Relaxed structures: TiRh5Zn2

Films of TiRh5Zn2 with (100) faces were cut to different thicknesses. Each has the bulk's composition, and bare surfaces. Indices refer to the conventional cell of the ordered crystal (I4/mmm). On the tetragonal axes of the simpler crystal in which Ti and Rh aren't told apart, (100) is of the type {110}. The in-plane lattice was held at the bulk's, and all atoms relaxed.

The (100) surface of TiRh5Zn2 (I4/mmm), 3.9 Å film, relaxed in r2SCAN:
16
Lattice="14.0355 0 0 0 3.9478 0 0 0 14.9585" pbc="T T F"
Zn 3.494 1.974 6.291
Zn 10.542 1.974 6.291
Rh 1.845 0 6.53
Rh 12.19 0 6.53
Rh 5.047 0 6.603
Rh 8.988 0 6.603
Rh 0 1.974 6.645
Ti 7.018 1.974 6.813
Ti 0 0 8.145
Rh 7.018 0 8.314
Rh 1.97 1.974 8.356
Rh 5.172 1.974 8.429
Rh 8.863 1.974 8.429
Rh 12.065 1.974 8.356
Zn 3.524 0 8.667
Zn 10.511 0 8.667

The (100) surface of TiRh5Zn2 (I4/mmm), 3.9 Å film, relaxed in PBEsol:
16
Lattice="14.0568 0 0 0 3.9162 0 0 0 14.9585" pbc="T T F"
Zn 3.478 1.958 6.297
Zn 10.579 1.958 6.297
Rh 1.821 0 6.571
Rh 5.052 0 6.586
Rh 9.004 0 6.586
Rh 12.236 0 6.571
Rh 0 1.958 6.697
Ti 7.028 1.958 6.743
Ti 0 0 8.215
Rh 7.028 0 8.262
Rh 1.976 1.958 8.373
Rh 5.207 1.958 8.388
Rh 8.85 1.958 8.388
Rh 12.081 1.958 8.373
Zn 3.55 0 8.662
Zn 10.507 0 8.662

The (100) surface of TiRh5Zn2 (I4/mmm), 5.9 Å film, relaxed in r2SCAN:
24
Lattice="14.0355 0 0 0 3.9478 0 0 0 16.9166" pbc="T T F"
Zn 3.493 1.974 6.304
Zn 10.542 1.974 6.304
Rh 5.18 0 6.518
Rh 8.855 0 6.518
Rh 1.803 0 6.56
Rh 12.233 0 6.56
Rh 0 1.974 6.682
Ti 7.018 1.974 6.724
Ti 0 0 8.458
Zn 3.514 0 8.458
Rh 7.018 0 8.458
Zn 10.521 0 8.458
Rh 1.888 1.974 8.458
Rh 5.178 1.974 8.458
Rh 8.858 1.974 8.458
Rh 12.148 1.974 8.458
Rh 0 1.974 10.234
Ti 7.018 1.974 10.192
Rh 1.803 0 10.356
Rh 5.18 0 10.399
Rh 8.855 0 10.399
Rh 12.233 0 10.356
Zn 3.493 1.974 10.612
Zn 10.542 1.974 10.612

The (100) surface of TiRh5Zn2 (I4/mmm), 5.9 Å film, relaxed in PBEsol:
24
Lattice="14.0568 0 0 0 3.9162 0 0 0 16.9166" pbc="T T F"
Zn 3.494 1.958 6.317
Zn 10.563 1.958 6.317
Rh 5.192 0 6.543
Rh 8.865 0 6.543
Rh 1.792 0 6.573
Rh 12.265 0 6.573
Rh 0 1.958 6.688
Ti 7.028 1.958 6.718
Ti 0 0 8.458
Zn 3.513 0 8.458
Rh 7.028 0 8.458
Zn 10.544 0 8.458
Rh 1.875 1.958 8.458
Rh 5.199 1.958 8.458
Rh 8.858 1.958 8.458
Rh 12.181 1.958 8.458
Rh 0 1.958 10.229
Ti 7.028 1.958 10.199
Rh 1.792 0 10.343
Rh 12.265 0 10.343
Rh 5.192 0 10.374
Rh 8.865 0 10.374
Zn 3.494 1.958 10.599
Zn 10.563 1.958 10.599

The (100) surface of TiRh5Zn2 (I4/mmm), 7.8 Å film, relaxed in r2SCAN:
32
Lattice="14.0355 0 0 0 3.9478 0 0 0 18.8746" pbc="T T F"
Zn 3.549 1.974 6.331
Zn 10.486 1.974 6.331
Rh 1.806 0 6.515
Rh 5.271 0 6.512
Rh 8.765 0 6.512
Rh 12.23 0 6.515
Rh 0 1.974 6.679
Ti 7.018 1.974 6.76
Ti 0 0 8.436
Zn 3.527 0 8.383
Zn 10.509 0 8.383
Rh 1.871 1.974 8.428
Rh 12.164 1.974 8.428
Rh 7.018 0 8.529
Rh 5.187 1.974 8.483
Rh 8.848 1.974 8.483
Rh 0 1.974 10.346
Rh 1.831 0 10.391
Rh 5.146 0 10.446
Rh 8.889 0 10.446
Rh 12.205 0 10.391
Ti 7.018 1.974 10.438
Zn 3.491 1.974 10.491
Zn 10.544 1.974 10.491
Ti 0 0 12.115
Rh 7.018 0 12.195
Rh 1.747 1.974 12.363
Rh 5.212 1.974 12.36
Rh 8.823 1.974 12.36
Rh 12.288 1.974 12.363
Zn 3.468 0 12.543
Zn 10.567 0 12.543

The (100) surface of TiRh5Zn2 (I4/mmm), 7.8 Å film, relaxed in PBEsol:
32
Lattice="14.0568 0 0 0 3.9162 0 0 0 18.8746" pbc="T T F"
Zn 3.533 1.958 6.351
Zn 10.524 1.958 6.351
Rh 1.787 0 6.547
Rh 5.259 0 6.536
Rh 8.797 0 6.536
Rh 12.27 0 6.547
Rh 0 1.958 6.703
Ti 7.028 1.958 6.747
Zn 3.522 0 8.401
Zn 10.534 0 8.401
Rh 1.858 1.958 8.448
Rh 12.199 1.958 8.448
Ti 0 0 8.463
Rh 7.028 0 8.507
Rh 5.205 1.958 8.476
Rh 8.852 1.958 8.476
Rh 1.823 0 10.399
Rh 5.171 0 10.426
Rh 8.886 0 10.426
Rh 12.234 0 10.399
Rh 0 1.958 10.368
Ti 7.028 1.958 10.411
Zn 3.506 1.958 10.474
Zn 10.551 1.958 10.474
Ti 0 0 12.127
Rh 7.028 0 12.171
Rh 1.769 1.958 12.338
Rh 5.242 1.958 12.328
Rh 8.815 1.958 12.328
Rh 12.288 1.958 12.338
Zn 3.495 0 12.523
Zn 10.561 0 12.523

The (100) surface of TiRh5Zn2 (I4/mmm), 9.8 Å film, relaxed in r2SCAN:
40
Lattice="14.0355 0 0 0 3.9478 0 0 0 20.8327" pbc="T T F"
Zn 3.527 1.974 6.337
Zn 10.509 1.974 6.337
Rh 1.784 0 6.522
Rh 5.265 0 6.489
Rh 8.77 0 6.489
Rh 12.251 0 6.522
Rh 0 1.974 6.659
Ti 7.018 1.974 6.722
Ti 0 0 8.446
Zn 3.507 0 8.388
Zn 10.528 0 8.388
Rh 1.831 1.974 8.444
Rh 5.191 1.974 8.443
Rh 8.845 1.974 8.443
Rh 12.204 1.974 8.444
Rh 7.018 0 8.505
Rh 1.803 0 10.416
Rh 5.177 0 10.416
Rh 8.859 0 10.416
Rh 12.233 0 10.416
Rh 0 1.974 10.416
Zn 3.501 1.974 10.416
Ti 7.018 1.974 10.416
Zn 10.535 1.974 10.416
Rh 7.018 0 12.328
Ti 0 0 12.386
Zn 3.507 0 12.445
Zn 10.528 0 12.445
Rh 1.831 1.974 12.389
Rh 5.191 1.974 12.389
Rh 8.845 1.974 12.389
Rh 12.204 1.974 12.389
Ti 7.018 1.974 14.111
Rh 0 1.974 14.174
Rh 1.784 0 14.31
Rh 5.265 0 14.343
Rh 8.77 0 14.343
Rh 12.251 0 14.31
Zn 3.527 1.974 14.496
Zn 10.509 1.974 14.496

The (100) surface of TiRh5Zn2 (I4/mmm), 9.8 Å film, relaxed in PBEsol:
40
Lattice="14.0568 0 0 0 3.9162 0 0 0 20.8327" pbc="T T F"
Zn 3.521 1.958 6.362
Zn 10.536 1.958 6.362
Rh 5.259 0 6.528
Rh 8.798 0 6.528
Rh 1.773 0 6.555
Rh 12.283 0 6.555
Rh 0 1.958 6.688
Ti 7.028 1.958 6.729
Zn 3.51 0 8.411
Zn 10.546 0 8.411
Ti 0 0 8.467
Rh 7.028 0 8.502
Rh 1.827 1.958 8.461
Rh 5.211 1.958 8.455
Rh 8.846 1.958 8.455
Rh 12.23 1.958 8.461
Rh 1.799 0 10.416
Rh 5.2 0 10.416
Rh 8.857 0 10.416
Rh 12.258 0 10.416
Rh 0 1.958 10.416
Zn 3.512 1.958 10.416
Ti 7.028 1.958 10.416
Zn 10.545 1.958 10.416
Rh 7.028 0 12.33
Ti 0 0 12.366
Zn 3.51 0 12.422
Zn 10.546 0 12.422
Rh 1.827 1.958 12.371
Rh 5.211 1.958 12.377
Rh 8.846 1.958 12.377
Rh 12.23 1.958 12.371
Rh 0 1.958 14.145
Ti 7.028 1.958 14.104
Rh 1.773 0 14.278
Rh 5.259 0 14.304
Rh 8.798 0 14.304
Rh 12.283 0 14.278
Zn 3.521 1.958 14.471
Zn 10.536 1.958 14.471
